Relaxed structures from a DFT study of Co on Al's site in AlN (P63mc)

They can include metastable forms and reference structures, such as a clean host or a free molecule. Learned potentials proposed many of the starting structures, and made any amorphous part.

A periodic cell (Al31CoN32, charge +2, net moment 4 μB), relaxed in DD-RSH-CAM:
64
Lattice="7.7677 2.6908 -4.9791 -1.5535 8.0724 -4.9791 7.7677 2.6908 4.9791" pbc="T T T"
N 4.658 9.868 -8.044
N 7.762 9.868 -8.048
Al 3.103 8.968 -7.465
Al 6.212 8.965 -7.466
N 4.659 6.279 -5.553
N 7.768 6.276 -5.56
N 3.106 8.966 -5.554
N 6.216 8.966 -5.559
N 9.318 8.967 -5.555
N 10.874 11.663 -5.554
Al 4.639 4.498 -4.967
Co 7.772 4.481 -4.973
Al 3.103 7.177 -4.971
Al 6.192 7.187 -4.967
Al 9.344 7.184 -4.964
Al 4.662 9.867 -4.978
Al 7.764 9.867 -4.978
Al 10.874 9.866 -4.973
Al 12.432 12.532 -4.964
N 1.551 4.487 -3.065
N 4.657 4.487 -3.067
N 7.762 4.488 -3.074
N 10.87 4.488 -3.068
N 3.103 7.178 -3.06
N 6.209 7.177 -3.068
N 9.318 7.176 -3.065
N 12.429 7.176 -3.067
N 4.656 9.866 -3.066
N 7.765 9.867 -3.066
N 10.872 9.867 -3.063
N 13.981 9.865 -3.067
Al 3.102 3.588 -2.489
Al 6.188 3.577 -2.478
Al 9.34 3.576 -2.482
Al 1.548 6.278 -2.486
Al 4.656 6.28 -2.48
Al 7.763 6.305 -2.478
Al 10.877 6.281 -2.486
Al 3.104 8.974 -2.486
Al 6.211 8.973 -2.489
Al 9.319 8.972 -2.486
Al 12.427 8.969 -2.489
N 1.554 0.896 -0.583
N 3.11 3.589 -0.578
N 6.218 3.586 -0.581
N 9.32 3.587 -0.584
N 4.661 6.278 -0.573
N 7.771 6.276 -0.582
N 10.877 6.277 -0.579
N 13.983 6.279 -0.581
N 6.214 8.965 -0.579
N 9.322 8.97 -0.575
Al 3.125 1.809 0.011
Al 4.663 4.487 0
Al 7.767 4.484 -0.004
Al 10.87 4.486 0.002
Al 6.214 7.171 -0.001
Al 9.321 7.173 0.001
Al 7.763 9.842 0.01
N 7.766 4.485 1.9
N 10.873 4.486 1.914
Al 6.218 3.589 2.456
Al 9.317 3.59 2.455
Al 7.767 6.274 2.455

A periodic cell (Al31CoN32, charge +1, net moment 3 μB), relaxed in DD-RSH-CAM:
64
Lattice="7.7677 2.6908 -4.9791 -1.5535 8.0724 -4.9791 7.7677 2.6908 4.9791" pbc="T T T"
N 7.769 9.859 -8.054
N 4.658 9.865 -8.045
Al 3.102 8.961 -7.457
Al 6.217 8.97 -7.46
N 4.647 6.285 -5.559
N 7.738 6.372 -5.58
N 3.132 8.97 -5.562
N 6.214 8.976 -5.563
N 9.319 8.962 -5.564
N 10.879 11.664 -5.564
Al 4.607 4.515 -4.951
Co 7.811 4.457 -5.026
Al 3.095 7.182 -4.972
Al 6.16 7.206 -4.951
Al 4.664 9.869 -4.974
Al 7.767 9.862 -4.975
Al 10.875 9.866 -4.97
Al 9.359 7.186 -4.945
Al 12.436 12.519 -4.945
N 1.545 4.48 -3.07
N 4.642 4.49 -3.064
N 10.881 4.486 -3.075
N 3.102 7.178 -3.072
N 6.2 7.188 -3.064
N 9.321 7.178 -3.066
N 12.422 7.181 -3.076
N 4.66 9.875 -3.07
N 7.768 9.858 -3.082
N 10.873 9.866 -3.076
N 13.974 9.868 -3.077
N 7.748 4.495 -2.992
Al 3.093 3.58 -2.479
Al 6.16 3.567 -2.471
Al 9.369 3.559 -2.487
Al 1.556 6.273 -2.486
Al 4.649 6.284 -2.473
Al 7.757 6.335 -2.471
Al 10.876 6.274 -2.481
Al 3.112 8.97 -2.486
Al 6.213 8.984 -2.479
Al 9.325 8.976 -2.477
Al 12.422 8.973 -2.482
N 1.652 0.84 -0.608
N 3.107 3.583 -0.58
N 6.215 3.592 -0.581
N 9.32 3.587 -0.595
N 4.656 6.28 -0.58
N 7.763 6.275 -0.581
N 10.867 6.274 -0.585
N 13.886 6.257 -0.6
N 9.332 8.947 -0.582
N 6.217 8.971 -0.579
Al 3.135 1.784 0.003
Al 4.656 4.491 0.003
Al 7.772 4.481 0.007
Al 10.877 4.487 0.004
Al 6.205 7.176 0.003
Al 9.32 7.17 0.005
Al 7.79 9.846 0.003
N 7.776 4.479 1.922
N 10.882 4.487 1.897
Al 6.206 3.596 2.447
Al 7.756 6.28 2.445
Al 9.351 3.57 2.491

A periodic cell (Al31CoN32, charge +1, net moment 3 μB), relaxed in DD-RSH-CAM:
64
Lattice="7.7677 2.6908 -4.9791 -1.5535 8.0724 -4.9791 7.7677 2.6908 4.9791" pbc="T T T"
N 4.654 9.863 -8.052
N 7.771 9.861 -8.051
Al 3.104 8.959 -7.461
Al 6.213 8.968 -7.46
N 4.658 6.281 -5.563
N 7.766 6.315 -5.558
N 3.117 8.971 -5.563
N 6.215 8.973 -5.563
N 9.319 8.971 -5.563
N 10.869 11.656 -5.564
Co 7.767 4.43 -5.1
Al 4.625 4.501 -4.966
Al 3.107 7.179 -4.969
Al 6.199 7.185 -4.969
Al 9.328 7.185 -4.966
Al 4.667 9.862 -4.974
Al 7.766 9.86 -4.973
Al 10.869 9.865 -4.972
Al 12.416 12.53 -4.965
N 1.549 4.483 -3.073
N 4.648 4.486 -3.072
N 10.882 4.487 -3.07
N 3.107 7.175 -3.071
N 6.207 7.185 -3.072
N 9.322 7.184 -3.07
N 12.425 7.178 -3.074
N 4.66 9.87 -3.071
N 7.768 9.867 -3.07
N 10.875 9.868 -3.073
N 13.981 9.868 -3.074
N 7.764 4.487 -2.993
Al -0.003 3.602 -2.492
Al 3.095 3.588 -2.48
Al 6.144 3.552 -2.475
Al 9.387 3.55 -2.474
Al 1.561 6.272 -2.482
Al 4.657 6.281 -2.478
Al 10.873 6.282 -2.481
Al 7.765 6.353 -2.477
Al 3.114 8.965 -2.483
Al 6.211 8.978 -2.483
Al 9.33 8.978 -2.482
Al 12.426 8.973 -2.484
N 1.601 0.881 -0.572
N 3.106 3.589 -0.581
N 6.216 3.592 -0.589
N 9.317 3.591 -0.589
N 4.658 6.283 -0.581
N 7.763 6.275 -0.588
N 10.866 6.278 -0.584
N 13.933 6.265 -0.572
N 6.213 8.976 -0.583
N 9.327 8.964 -0.584
Al 3.141 1.807 0.015
Al 4.652 4.496 0.003
Al 7.766 4.486 0.011
Al 10.878 4.491 0.005
Al 6.204 7.179 0.005
Al 9.321 7.175 0.006
Al 7.778 9.836 0.013
N 7.765 4.484 1.928
N 10.876 4.486 1.907
Al 6.195 3.584 2.472
Al 9.336 3.582 2.469

A periodic cell (Al31CoN32, charge +1, net moment 5 μB), relaxed in HSE06:
64
Lattice="7.7677 2.6908 -4.9791 -1.5535 8.0724 -4.9791 7.7677 2.6908 4.9791" pbc="T T T"
N 4.657 9.857 -8.053
N 7.767 9.858 -8.052
Al 3.102 8.961 -7.459
Al 6.214 8.965 -7.458
N 4.656 6.283 -5.563
N 3.113 8.974 -5.56
N 6.215 8.97 -5.56
N 9.319 8.97 -5.561
N 10.87 11.659 -5.561
N 7.767 6.297 -5.539
Co 7.763 4.439 -5.029
Al 4.624 4.507 -4.959
Al 3.103 7.181 -4.971
Al 6.192 7.184 -4.962
Al 9.34 7.185 -4.96
Al 4.666 9.868 -4.978
Al 7.767 9.864 -4.977
Al 10.871 9.865 -4.97
Al 12.425 12.522 -4.963
N 1.542 4.479 -3.07
N 4.647 4.49 -3.069
N 7.769 4.491 -3.093
N 10.883 4.491 -3.068
N 3.103 7.178 -3.072
N 6.203 7.185 -3.07
N 9.328 7.184 -3.069
N 12.432 7.174 -3.069
N 4.659 9.877 -3.07
N 7.767 9.874 -3.069
N 10.875 9.867 -3.072
N 13.985 9.864 -3.07
Al -0.004 3.586 -2.488
Al 3.096 3.587 -2.48
Al 6.169 3.563 -2.499
Al 9.365 3.562 -2.495
Al 1.558 6.274 -2.481
Al 4.653 6.284 -2.477
Al 7.766 6.33 -2.501
Al 10.877 6.283 -2.476
Al 3.112 8.967 -2.481
Al 6.211 8.978 -2.484
Al 9.326 8.978 -2.481
Al 12.427 8.972 -2.484
N 1.584 0.892 -0.552
N 3.113 3.592 -0.581
N 6.224 3.595 -0.603
N 9.312 3.592 -0.599
N 4.658 6.281 -0.579
N 7.765 6.269 -0.601
N 10.868 6.278 -0.579
N 13.946 6.271 -0.555
N 6.215 8.966 -0.583
N 9.321 8.966 -0.581
Al 3.14 1.815 0.022
Al 4.664 4.494 0.001
Al 7.768 4.487 0.009
Al 10.873 4.486 0.003
Al 6.21 7.169 0.003
Al 9.317 7.172 0.003
Al 7.769 9.834 0.016
N 7.766 4.482 1.919
N 10.867 4.482 1.912
Al 6.21 3.59 2.478
Al 9.322 3.586 2.479

A periodic cell (Al31CoN32, charge +2, net moment 4 μB), relaxed in DD-RSH-CAM:
64
Lattice="7.7677 2.6908 -4.9791 -1.5535 8.0724 -4.9791 7.7677 2.6908 4.9791" pbc="T T T"
N 4.658 9.852 -8.041
N 7.763 9.857 -8.046
Al 6.216 8.955 -7.448
N 4.64 6.287 -5.559
N 6.22 8.943 -5.551
N 9.309 8.95 -5.556
N 3.079 8.978 -5.557
N 10.885 11.68 -5.559
N 7.768 6.168 -5.53
Co 7.763 4.488 -4.975
Al 3.087 7.189 -4.956
Al 4.658 9.858 -4.979
Al 7.764 9.861 -4.973
Al 10.873 9.867 -4.966
Al 4.636 4.531 -4.941
Al 6.158 7.172 -4.943
Al 9.373 7.179 -4.94
Al 12.449 12.51 -4.939
N 7.764 4.486 -3.196
N 1.541 4.475 -3.071
N 4.65 4.487 -3.066
N 10.88 4.492 -3.067
N 3.101 7.176 -3.058
N 6.207 7.181 -3.068
N 9.33 7.187 -3.064
N 12.438 7.172 -3.063
N 4.662 9.882 -3.068
N 7.76 9.881 -3.063
N 10.874 9.865 -3.07
N 13.991 9.857 -3.065
Al 3.096 3.584 -2.48
Al 6.166 3.557 -2.498
Al 9.368 3.56 -2.499
Al 1.555 6.267 -2.479
Al 4.653 6.283 -2.465
Al 7.769 6.334 -2.498
Al 10.884 6.284 -2.47
Al 3.117 8.97 -2.481
Al 6.21 8.977 -2.48
Al 9.32 8.988 -2.478
Al 12.426 8.971 -2.483
Al 10.859 11.65 -2.48
N 1.448 0.956 -0.551
N 3.119 3.594 -0.579
N 6.226 3.583 -0.613
N 9.325 3.587 -0.613
N 4.659 6.279 -0.572
N 7.777 6.266 -0.614
N 10.898 6.287 -0.572
N 14.078 6.332 -0.551
N 6.213 8.957 -0.58
N 9.303 8.99 -0.577
Al 3.127 1.836 0.036
Al 4.675 4.492 0.005
Al 7.774 4.478 -0.026
Al 10.879 4.49 0.007
Al 6.216 7.159 0.002
Al 9.323 7.181 -0.002
Al 7.741 9.825 0.036
N 7.767 4.485 1.866
N 10.859 4.482 1.915
Al 6.232 3.601 2.438
Al 9.3 3.6 2.439
Al 7.767 6.255 2.437
